Relaxed structures: BiSbSe2Te

One point defect at a time was put into BiSbSe2Te: Sb-on-Te antisite; Te-on-Bi antisite. The perfect cell has 35 atoms. Its lattice was held, and the atoms relaxed.

A neutral Sb-on-Te antisite in BiSbSe2Te (R3m), 35-atom cell, relaxed in r2SCAN+D3(BJ) (VASP):
{"group": "R3", "cell": {"a": 11.042, "c": 29.611}, "sites": [["Bi", "3a", 0, 0, 0.4049], ["Bi", "9b", 0.0469, 0.8093, 0.0697], ["Bi", "9b", 0.1418, 0.4284, 0.4037], ["Sb", "3a", 0, 0, 0.5919], ["Sb", "3a", 0, 0, 0.9954], ["Sb", "9b", 0.0484, 0.8067, 0.2614], ["Sb", "9b", 0.1484, 0.4357, 0.5999], ["Se", "3a", 0, 0, 0.2127], ["Se", "3a", 0, 0, 0.7891], ["Se", "9b", 0.048, 0.8131, 0.8814], ["Se", "9b", 0.0493, 0.8105, 0.456], ["Se", "9b", 0.1433, 0.4285, 0.7891], ["Se", "9b", 0.156, 0.4312, 0.2116], ["Te", "9b", 0.0472, 0.8086, 0.6646], ["Te", "9b", 0.1424, 0.4289, 0.9979]]}

A neutral Sb-on-Te antisite in BiSbSe2Te (R3m), 35-atom cell, relaxed in PBE+D3(BJ) (VASP):
{"group": "R3", "cell": {"a": 11.037, "c": 28.753}, "sites": [["Bi", "3a", 0, 0, 0.5933], ["Bi", "9b", 0.0479, 0.239, 0.261], ["Bi", "9b", 0.1445, 0.7133, 0.5958], ["Sb", "3a", 0, 0, 0.0037], ["Sb", "3a", 0, 0, 0.4081], ["Sb", "9b", 0.0465, 0.2324, 0.0698], ["Sb", "9b", 0.1416, 0.7154, 0.4065], ["Se", "3a", 0, 0, 0.2068], ["Se", "3a", 0, 0, 0.7908], ["Se", "9b", 0.0474, 0.2376, 0.8736], ["Se", "9b", 0.0523, 0.237, 0.458], ["Se", "9b", 0.1437, 0.7158, 0.2065], ["Se", "9b", 0.145, 0.7144, 0.7897], ["Te", "9b", 0.0472, 0.2375, 0.669], ["Te", "9b", 0.1428, 0.7139, 0.0025]]}

A neutral Te-on-Bi antisite in BiSbSe2Te (R3m), 35-atom cell, relaxed in r2SCAN+D3(BJ) (VASP):
{"group": "R3", "cell": {"a": 11.042, "c": 29.611}, "sites": [["Bi", "9b", 0.0492, 0.8107, 0.2135], ["Bi", "9b", 0.1423, 0.4284, 0.5474], ["Sb", "3a", 0, 0, 0.7407], ["Sb", "9b", 0.048, 0.8089, 0.4049], ["Sb", "9b", 0.1418, 0.4272, 0.7391], ["Se", "3a", 0, 0, 0.3563], ["Se", "3a", 0, 0, 0.9329], ["Se", "9b", 0.0437, 0.8048, 0.0231], ["Se", "9b", 0.0456, 0.8174, 0.5963], ["Se", "9b", 0.1422, 0.4277, 0.9324], ["Se", "9b", 0.1429, 0.4273, 0.3573], ["Te", "3a", 0, 0, 0.1411], ["Te", "3a", 0, 0, 0.5401], ["Te", "9b", 0.0494, 0.8102, 0.8071], ["Te", "9b", 0.1426, 0.4283, 0.142]]}

A neutral Te-on-Bi antisite in BiSbSe2Te (R3m), 35-atom cell, relaxed in PBE+D3(BJ) (VASP):
{"group": "R3", "cell": {"a": 11.037, "c": 28.753}, "sites": [["Bi", "9b", 0.0473, 0.2381, 0.6894], ["Bi", "9b", 0.144, 0.7153, 0.023], ["Sb", "3a", 0, 0, 0.8331], ["Sb", "9b", 0.0466, 0.2387, 0.501], ["Sb", "9b", 0.1424, 0.7146, 0.8345], ["Se", "3a", 0, 0, 0.2186], ["Se", "3a", 0, 0, 0.6348], ["Se", "9b", 0.0482, 0.2389, 0.3018], ["Se", "9b", 0.0487, 0.2392, 0.8847], ["Se", "9b", 0.138, 0.7098, 0.2192], ["Se", "9b", 0.1497, 0.7125, 0.6374], ["Te", "3a", 0, 0, 0.028], ["Te", "3a", 0, 0, 0.4306], ["Te", "9b", 0.0476, 0.2377, 0.0963], ["Te", "9b", 0.1436, 0.7162, 0.431]]}
